Relaxed structures: PbSnTeSe

Shear strain was applied to PbSnTeSe between [100] and [010]. The strain is the decrease of the right angle between them, in hundredths of a radian. Indices refer to the conventional cell of the ordered crystal (P21/m). On the hexagonal axes of the simpler crystal in which Sn and Pb aren't told apart, [010] is of the type <11-20>. Only the atoms relaxed in the strained cells.

PbSnTeSe (P21/m), relaxed in rVV10 (VASP):
{"group": "P2_1/m", "cell": {"a": 7.785, "b": 4.499, "c": 7.8, "beta": 109.47}, "sites": [["Pb", "2e", 0.2337, 0.75, 0.9939], ["Se", "2e", 0.0023, 0.75, 0.2587], ["Sn", "2e", 0.2329, 0.25, 0.4952], ["Te", "2e", 0.4977, 0.75, 0.7443]]}

PbSnTeSe (P21/m), relaxed in HISS+SOC (our DFT code):
{"group": "P2_1/m", "cell": {"a": 7.627, "b": 4.405, "c": 7.779, "beta": 109.3}, "sites": [["Pb", "2e", 0.2539, 0.75, 0.0023], ["Se", "2e", 0.0051, 0.75, 0.2768], ["Sn", "2e", 0.2158, 0.25, 0.491], ["Te", "2e", 0.4986, 0.75, 0.7508]]}

PbSnTeSe (P21/m), +1.2% shear strain between [100] and [010], relaxed in r2SCAN (our DFT code):
{"group": "P-1", "cell": {"a": 4.439, "b": 7.676, "c": 7.705, "alpha": 70.48, "beta": 89.77, "gamma": 89.31}, "sites": [["Pb", "2i", 0.2494, 0.7619, 0.9937], ["Se", "2i", 0.2518, 0.9985, 0.2642], ["Sn", "2i", 0.2511, 0.2292, 0.5028], ["Te", "2i", 0.2513, 0.5031, 0.7452]]}

PbSnTeSe (P21/m), +1.2% shear strain between [100] and [010], relaxed in PBEsol (our DFT code):
{"group": "P-1", "cell": {"a": 4.379, "b": 7.577, "c": 7.591, "alpha": 70.5, "beta": 89.77, "gamma": 89.31}, "sites": [["Pb", "2i", 0.2494, 0.7655, 0.994], ["Se", "2i", 0.2506, 0.9981, 0.2617], ["Sn", "2i", 0.2503, 0.2312, 0.5048], ["Te", "2i", 0.2507, 0.5034, 0.7437]]}

PbSnTeSe (P21/m), +1.2% shear strain between [100] and [010], relaxed in HISS+SOC (our DFT code):
{"group": "P-1", "cell": {"a": 4.407, "b": 7.625, "c": 7.775, "alpha": 70.63, "beta": 89.77, "gamma": 89.31}, "sites": [["Pb", "2i", 0.2467, 0.7465, 0.0021], ["Se", "2i", 0.2508, 0.9951, 0.2768], ["Sn", "2i", 0.2477, 0.216, 0.5088], ["Te", "2i", 0.2514, 0.5015, 0.7508]]}

PbSnTeSe (P21/m), +2.4% shear strain between [100] and [010], relaxed in r2SCAN (our DFT code):
{"group": "P-1", "cell": {"a": 4.44, "b": 7.677, "c": 7.705, "alpha": 70.48, "beta": 89.54, "gamma": 88.62}, "sites": [["Pb", "2i", 0.2491, 0.7623, 0.9931], ["Se", "2i", 0.2542, 0.9991, 0.2642], ["Sn", "2i", 0.2528, 0.2295, 0.502], ["Te", "2i", 0.253, 0.5034, 0.7453]]}

PbSnTeSe (P21/m), +2.4% shear strain between [100] and [010], relaxed in PBEsol (our DFT code):
{"group": "P-1", "cell": {"a": 4.379, "b": 7.578, "c": 7.591, "alpha": 70.5, "beta": 89.54, "gamma": 88.62}, "sites": [["Pb", "2i", 0.2489, 0.7656, 0.9939], ["Se", "2i", 0.2511, 0.9979, 0.2616], ["Sn", "2i", 0.2506, 0.2313, 0.5048], ["Te", "2i", 0.2511, 0.5033, 0.7437]]}

PbSnTeSe (P21/m), +3.6% shear strain between [100] and [010], relaxed in r2SCAN (our DFT code):
{"group": "P-1", "cell": {"a": 4.44, "b": 7.677, "c": 7.706, "alpha": 70.48, "beta": 89.31, "gamma": 87.94}, "sites": [["Pb", "2i", 0.2488, 0.7626, 0.9923], ["Se", "2i", 0.2571, 0.9999, 0.2642], ["Sn", "2i", 0.2548, 0.2302, 0.5008], ["Te", "2i", 0.2549, 0.5038, 0.7456]]}

PbSnTeSe (P21/m), +3.6% shear strain between [100] and [010], relaxed in PBEsol (our DFT code):
{"group": "P-1", "cell": {"a": 4.379, "b": 7.578, "c": 7.591, "alpha": 70.5, "beta": 89.31, "gamma": 87.94}, "sites": [["Pb", "2i", 0.2483, 0.7657, 0.9937], ["Se", "2i", 0.2517, 0.9979, 0.2616], ["Sn", "2i", 0.2509, 0.2315, 0.5046], ["Te", "2i", 0.2517, 0.5032, 0.7437]]}

PbSnTeSe (P21/m), +3.6% shear strain between [100] and [010], relaxed in rVV10 (VASP):
{"group": "P-1", "cell": {"a": 4.498, "b": 7.788, "c": 7.801, "alpha": 70.56, "beta": 89.31, "gamma": 87.94}, "sites": [["Pb", "2i", 0.2485, 0.7662, 0.9938], ["Se", "2i", 0.2524, 0.9983, 0.2591], ["Sn", "2i", 0.2508, 0.2327, 0.5045], ["Te", "2i", 0.2514, 0.5026, 0.7446]]}

PbSnTeSe (P21/m), +3.6% shear strain between [100] and [010], relaxed in HISS+SOC (our DFT code):
{"group": "P-1", "cell": {"a": 4.407, "b": 7.626, "c": 7.775, "alpha": 70.63, "beta": 89.32, "gamma": 87.94}, "sites": [["Pb", "2i", 0.2361, 0.7457, 0.0028], ["Se", "2i", 0.2494, 0.9941, 0.2768], ["Sn", "2i", 0.2375, 0.2154, 0.5094], ["Te", "2i", 0.2529, 0.5008, 0.7507]]}
